Relaxed structures: LiAg2In

One point defect at a time was put into LiAg2In: Li vacancy; In vacancy. The perfect cell has 32 atoms. Its lattice was held, and the atoms relaxed.

LiAg2In (Fm-3m), relaxed in r2SCAN (VASP):
{"group": "Fm-3m", "cell": {"a": 6.57}, "sites": [["Ag", "8c", 0.25, 0.25, 0.25], ["In", "4a", 0, 0, 0], ["Li", "4b", 0, 0, 0.5]]}

LiAg2In (Fm-3m), relaxed in PW91 (SIESTA):
{"group": "Fm-3m", "cell": {"a": 6.655}, "sites": [["Ag", "8c", 0.25, 0.25, 0.25], ["In", "4a", 0, 0, 0], ["Li", "4b", 0, 0, 0.5]]}

A neutral Li vacancy in LiAg2In (Fm-3m), 32-atom cell, relaxed in r2SCAN (VASP):
{"group": "Fm-3m", "cell": {"a": 13.14}, "sites": [["Ag", "32f", 0.123, 0.123, 0.377], ["Ag", "32f", 0.1254, 0.1254, 0.1254], ["In", "8c", 0.25, 0.25, 0.25], ["In", "24e", 0, 0, 0.2491], ["Li", "4a", 0, 0, 0], ["Li", "24d", 0, 0.25, 0.25]]}

A neutral Li vacancy in LiAg2In (Fm-3m), 32-atom cell, relaxed in PBEsol (VASP):
{"group": "Fm-3m", "cell": {"a": 13.012}, "sites": [["Ag", "32f", 0.1232, 0.1232, 0.3768], ["Ag", "32f", 0.1253, 0.1253, 0.1253], ["In", "8c", 0.25, 0.25, 0.25], ["In", "24e", 0, 0, 0.2494], ["Li", "4a", 0, 0, 0], ["Li", "24d", 0, 0.25, 0.25]]}

A neutral Li vacancy in LiAg2In (Fm-3m), 32-atom cell, relaxed in PW91 (SIESTA):
{"group": "Fm-3m", "cell": {"a": 13.31}, "sites": [["Ag", "32f", 0.1236, 0.1236, 0.3764], ["Ag", "32f", 0.1252, 0.1252, 0.1252], ["In", "8c", 0.25, 0.25, 0.25], ["In", "24e", 0, 0, 0.2496], ["Li", "4a", 0, 0, 0], ["Li", "24d", 0, 0.25, 0.25]]}

A neutral In vacancy in LiAg2In (Fm-3m), 32-atom cell, relaxed in r2SCAN (VASP):
{"group": "Fm-3m", "cell": {"a": 13.14}, "sites": [["Ag", "32f", 0.1149, 0.1149, 0.1149], ["Ag", "32f", 0.1246, 0.1246, 0.3754], ["In", "4b", 0, 0, 0.5], ["In", "24d", 0, 0.25, 0.25], ["Li", "8c", 0.25, 0.25, 0.25], ["Li", "24e", 0, 0, 0.2561]]}

A neutral In vacancy in LiAg2In (Fm-3m), 32-atom cell, relaxed in PBEsol (VASP):
{"group": "Fm-3m", "cell": {"a": 13.012}, "sites": [["Ag", "32f", 0.1152, 0.1152, 0.1152], ["Ag", "32f", 0.1245, 0.1245, 0.3755], ["In", "4b", 0, 0, 0.5], ["In", "24d", 0, 0.25, 0.25], ["Li", "8c", 0.25, 0.25, 0.25], ["Li", "24e", 0, 0, 0.2549]]}

A neutral In vacancy in LiAg2In (Fm-3m), 32-atom cell, relaxed in PW91 (SIESTA):
{"group": "Fm-3m", "cell": {"a": 13.31}, "sites": [["Ag", "32f", 0.115, 0.115, 0.115], ["Ag", "32f", 0.1246, 0.1246, 0.3754], ["In", "4b", 0, 0, 0.5], ["In", "24d", 0, 0.25, 0.25], ["Li", "8c", 0.25, 0.25, 0.25], ["Li", "24e", 0, 0, 0.2549]]}
